Relaxed structures: Zr2RuGe2

One point defect at a time was put into Zr2RuGe2: Ge vacancy; Ru vacancy; H interstitial. The perfect cell has 30 atoms. Its lattice was held, and the atoms relaxed.

A neutral Ge vacancy in Zr2RuGe2 (P4/mbm), 30-atom cell, relaxed in r2SCAN:
{"group": "Amm2", "cell": {"a": 12.505, "b": 9.155, "c": 9.155}, "sites": [["Ge", "2a", 0, 0, 0.1168], ["Ge", "4c", 0.3255, 0, 0.8577], ["Ge", "4c", 0.3331, 0, 0.1373], ["Ge", "4d", 0, 0.1412, 0.486], ["Ge", "8f", 0.3306, 0.1357, 0.5084], ["Ru", "4d", 0, 0.2473, 0.74], ["Ru", "8f", 0.3282, 0.2472, 0.2552], ["Zr", "2b", 0.5, 0, 0.3312], ["Zr", "2b", 0.5, 0, 0.6772], ["Zr", "4c", 0.1389, 0, 0.6844], ["Zr", "4c", 0.1644, 0, 0.3258], ["Zr", "4e", 0.5, 0.1726, 0.998], ["Zr", "8f", 0.1652, 0.1733, 0]]}

A neutral Ge vacancy in Zr2RuGe2 (P4/mbm), 30-atom cell, relaxed in PBEsol:
{"group": "Amm2", "cell": {"a": 12.357, "b": 9.111, "c": 9.111}, "sites": [["Ge", "2a", 0, 0, 0.1146], ["Ge", "4c", 0.3262, 0, 0.8577], ["Ge", "4c", 0.3328, 0, 0.1376], ["Ge", "4d", 0, 0.1407, 0.4884], ["Ge", "8f", 0.3304, 0.1358, 0.5079], ["Ru", "4d", 0, 0.2481, 0.7416], ["Ru", "8f", 0.3278, 0.2472, 0.2549], ["Zr", "2b", 0.5, 0, 0.3317], ["Zr", "2b", 0.5, 0, 0.6762], ["Zr", "4c", 0.1404, 0, 0.6845], ["Zr", "4c", 0.1629, 0, 0.3254], ["Zr", "4e", 0.5, 0.1721, 0.9987], ["Zr", "8f", 0.1651, 0.1729, 0.9992]]}

A neutral Ru vacancy in Zr2RuGe2 (P4/mbm), 30-atom cell, relaxed in r2SCAN:
{"group": "P4/m", "cell": {"a": 6.474, "c": 12.505}, "sites": [["Ge", "4j", 0.1332, 0.3588, 0], ["Ge", "8l", 0.1377, 0.3622, 0.3323], ["Ru", "1c", 0.5, 0.5, 0], ["Ru", "2g", 0, 0, 0.3218], ["Ru", "2h", 0.5, 0.5, 0.3331], ["Zr", "4k", 0.1724, 0.6714, 0.5], ["Zr", "8l", 0.1763, 0.6698, 0.1646]]}

A neutral Ru vacancy in Zr2RuGe2 (P4/mbm), 30-atom cell, relaxed in PBEsol:
{"group": "P4/m", "cell": {"a": 6.442, "c": 12.357}, "sites": [["Ge", "4j", 0.1325, 0.3565, 0], ["Ge", "8l", 0.1377, 0.3619, 0.3325], ["Ru", "1c", 0.5, 0.5, 0], ["Ru", "2g", 0, 0, 0.3227], ["Ru", "2h", 0.5, 0.5, 0.3333], ["Zr", "4k", 0.1716, 0.6715, 0.5], ["Zr", "8l", 0.176, 0.6689, 0.1649]]}

A neutral H interstitial in Zr2RuGe2 (P4/mbm), 30-atom cell, relaxed in r2SCAN:
{"group": "P4/m", "cell": {"a": 6.474, "c": 12.505}, "sites": [["Ge", "4k", 0.1381, 0.3622, 0.5], ["Ge", "8l", 0.1386, 0.3626, 0.1671], ["H", "1a", 0, 0, 0], ["Ru", "1b", 0, 0, 0.5], ["Ru", "1d", 0.5, 0.5, 0.5], ["Ru", "2g", 0, 0, 0.1589], ["Ru", "2h", 0.5, 0.5, 0.166], ["Zr", "4j", 0.174, 0.6698, 0], ["Zr", "8l", 0.1724, 0.6723, 0.3337]]}

A neutral H interstitial in Zr2RuGe2 (P4/mbm), 30-atom cell, relaxed in PBEsol:
{"group": "P4/m", "cell": {"a": 6.442, "c": 12.357}, "sites": [["Ge", "4k", 0.1381, 0.362, 0.5], ["Ge", "8l", 0.1387, 0.3624, 0.1671], ["H", "1a", 0, 0, 0], ["Ru", "1b", 0, 0, 0.5], ["Ru", "1d", 0.5, 0.5, 0.5], ["Ru", "2g", 0, 0, 0.1596], ["Ru", "2h", 0.5, 0.5, 0.1658], ["Zr", "4j", 0.1732, 0.6693, 0], ["Zr", "8l", 0.1719, 0.6719, 0.3337]]}
